Relaxed structures: Al6N3P2As

One point defect at a time was put into Al6N3P2As: Al vacancy (site 6 of 6); N-on-P antisite (site 1 of 2). The perfect cell has 24 atoms. Its lattice was held, and the atoms relaxed.

Al6N3P2As (Pm), relaxed in r2SCAN+rVV10:
{"group": "Pm", "cell": {"a": 6.069, "b": 3.479, "c": 8.458, "beta": 91.82}, "sites": [["Al", "1a", 0.2119, 0, 0.3103], ["Al", "1a", 0.562, 0, 0.0385], ["Al", "1a", 0.7872, 0, 0.6665], ["Al", "1b", 0.3718, 0.5, 0.6696], ["Al", "1b", 0.6319, 0.5, 0.3603], ["Al", "1b", 0.9593, 0.5, 0.9504], ["As", "1b", 0.9731, 0.5, 0.2303], ["N", "1a", 0.5172, 0, 0.2728], ["N", "1a", 0.8195, 0, 0.8935], ["N", "1b", 0.6585, 0.5, 0.5877], ["P", "1a", 0.1567, 0, 0.5807], ["P", "1b", 0.3508, 0.5, 0.9393]]}

A neutral Al vacancy (site 6 of 6) in Al6N3P2As (Pm), 24-atom cell, relaxed in r2SCAN:
23
Lattice="0 -6.9666 0 6.0814 -3.4833 0.0908 0.1275 3.4833 8.4707" pbc="T T T"
Al 2.654 -5.225 0.425
Al 2.737 -1.742 0.355
As 0.044 -3.06 2.083
As 0.044 -0.423 2.083
N 2.473 -5.225 2.292
N 2.997 -1.742 2.318
Al 4.823 -1.742 2.695
Al 2.236 -6.951 3.056
Al 2.236 -3.499 3.056
P 5.298 -5.225 4.892
N 2.201 -3.476 5.009
P 5.295 -1.742 4.96
N 2.201 -0.008 5.009
Al 1.461 -5.225 5.665
Al 3.973 -3.501 5.651
Al 1.408 -1.742 5.707
Al 3.973 0.018 5.651
N 1.28 1.742 7.59
N 1.223 -1.742 7.67
P 4.133 -3.457 7.96
P 4.133 -0.026 7.96
Al 0.414 -3.516 8.125
Al 0.414 0.033 8.125

A neutral Al vacancy (site 6 of 6) in Al6N3P2As (Pm), 24-atom cell, relaxed in PBEsol:
23
Lattice="0 -6.9377 0 6.0833 -3.4688 0.0968 0.1361 3.4688 8.4564" pbc="T T T"
Al 2.636 -5.203 0.431
Al 2.702 -1.734 0.377
As 0.039 -3.04 2.092
As 0.039 -0.429 2.092
N 2.466 -5.203 2.3
N 2.987 -1.734 2.334
Al 4.83 -1.734 2.674
Al 2.245 -6.927 3.062
Al 2.245 -3.479 3.062
P 5.322 -5.203 4.815
N 2.212 -3.46 5.008
P 5.318 -1.734 4.951
N 2.212 -0.009 5.008
Al 3.991 -3.498 5.648
Al 3.991 0.029 5.648
Al 1.48 -5.203 5.655
Al 1.419 -1.734 5.691
N 1.228 -1.734 7.647
N 1.282 1.734 7.576
P 4.142 -3.449 7.962
P 4.142 -0.02 7.962
Al 0.426 -3.497 8.106
Al 0.426 0.029 8.106

A neutral Al vacancy (site 6 of 6) in Al6N3P2As (Pm), 24-atom cell, relaxed in r2SCAN+rVV10:
23
Lattice="0 -6.9572 0 6.0685 -3.4786 0.0963 0.135 3.4786 8.457" pbc="T T T"
Al 2.643 -5.218 0.431
Al 2.722 -1.739 0.363
As 0.047 -3.054 2.078
As 0.047 -0.425 2.078
N 2.469 -5.218 2.297
N 2.993 -1.739 2.322
Al 4.82 -1.739 2.689
Al 2.236 -6.943 3.056
Al 2.236 -3.492 3.056
P 5.291 -5.218 4.877
N 2.2 -3.469 5.005
P 5.291 -1.739 4.955
N 2.2 -0.009 5.005
Al 3.97 -3.498 5.647
Al 3.97 0.019 5.647
Al 1.464 -5.218 5.654
Al 1.408 -1.739 5.697
N 1.284 1.739 7.576
N 1.228 -1.739 7.658
P 4.131 -3.453 7.953
P 4.131 -0.025 7.953
Al 0.423 -3.511 8.109
Al 0.423 0.032 8.109

A neutral N-on-P antisite (site 1 of 2) in Al6N3P2As (Pm), 24-atom cell, relaxed in r2SCAN:
24
Lattice="0 -6.9666 0 6.0814 -3.4833 0.0908 0.1275 3.4833 8.4707" pbc="T T T"
Al 2.857 -5.043 0.233
Al 2.857 -1.924 0.233
As 0.19 -3.483 1.952
As 0.097 0 1.972
N 2.993 -5.196 2.28
N 2.993 -1.77 2.28
Al 4.818 -5.263 2.764
Al 4.818 -1.703 2.764
Al 2.287 -6.967 3.03
Al 2.294 -3.483 3.05
N 2.153 -3.483 4.981
N 2.159 0 5.025
P 5.145 -5.3 5.084
P 5.145 -1.667 5.084
Al 1.358 -5.22 5.64
Al 1.358 -1.747 5.64
Al 3.91 -3.483 5.707
Al 3.828 0 6.063
N 1.248 -1.753 7.577
N 1.248 1.753 7.577
P 4.112 -3.483 7.994
N 3.748 0 7.959
Al 0.459 -3.483 8.088
Al 0.397 0 8.05

A neutral N-on-P antisite (site 1 of 2) in Al6N3P2As (Pm), 24-atom cell, relaxed in PBEsol:
24
Lattice="0 -6.9377 0 6.0833 -3.4688 0.0968 0.1361 3.4688 8.4564" pbc="T T T"
Al 2.833 -5.024 0.241
Al 2.833 -1.914 0.241
As 0.208 -3.469 1.939
As 0.11 0 1.961
N 2.983 -5.177 2.281
N 2.983 -1.76 2.281
Al 4.812 -5.243 2.763
Al 4.812 -1.695 2.763
Al 2.301 -6.938 3.03
Al 2.309 -3.469 3.056
N 2.169 -3.469 4.98
N 2.18 0 5.021
P 5.174 -5.282 5.079
P 5.174 -1.656 5.079
Al 1.384 -5.195 5.635
Al 1.384 -1.743 5.635
Al 3.927 -3.469 5.71
Al 3.849 0 6.058
N 1.249 -1.742 7.566
N 1.249 1.742 7.566
Al 0.327 -3.469 8.035
P 4.12 -3.469 8.002
Al 0.4 0 8.011
N 3.832 0 7.967

A neutral N-on-P antisite (site 1 of 2) in Al6N3P2As (Pm), 24-atom cell, relaxed in r2SCAN+rVV10:
24
Lattice="0 -6.9572 0 6.0685 -3.4786 0.0963 0.135 3.4786 8.457" pbc="T T T"
Al 2.846 -5.037 0.238
Al 2.846 -1.92 0.238
As 0.195 -3.479 1.947
As 0.101 0 1.967
N 2.986 -5.19 2.28
N 2.986 -1.767 2.28
Al 4.811 -5.256 2.762
Al 4.811 -1.701 2.762
Al 2.286 -6.957 3.027
Al 2.292 -3.479 3.049
N 2.155 -3.479 4.976
N 2.163 0 5.02
P 5.144 -5.292 5.079
P 5.144 -1.665 5.079
Al 1.365 -5.212 5.632
Al 1.365 -1.745 5.632
Al 3.909 -3.479 5.703
Al 3.831 0 6.055
N 1.25 -1.75 7.566
N 1.25 1.75 7.566
P 4.109 -3.479 7.988
Al 0.401 0 8.033
N 3.773 0 7.955
Al 0.422 -3.479 8.067
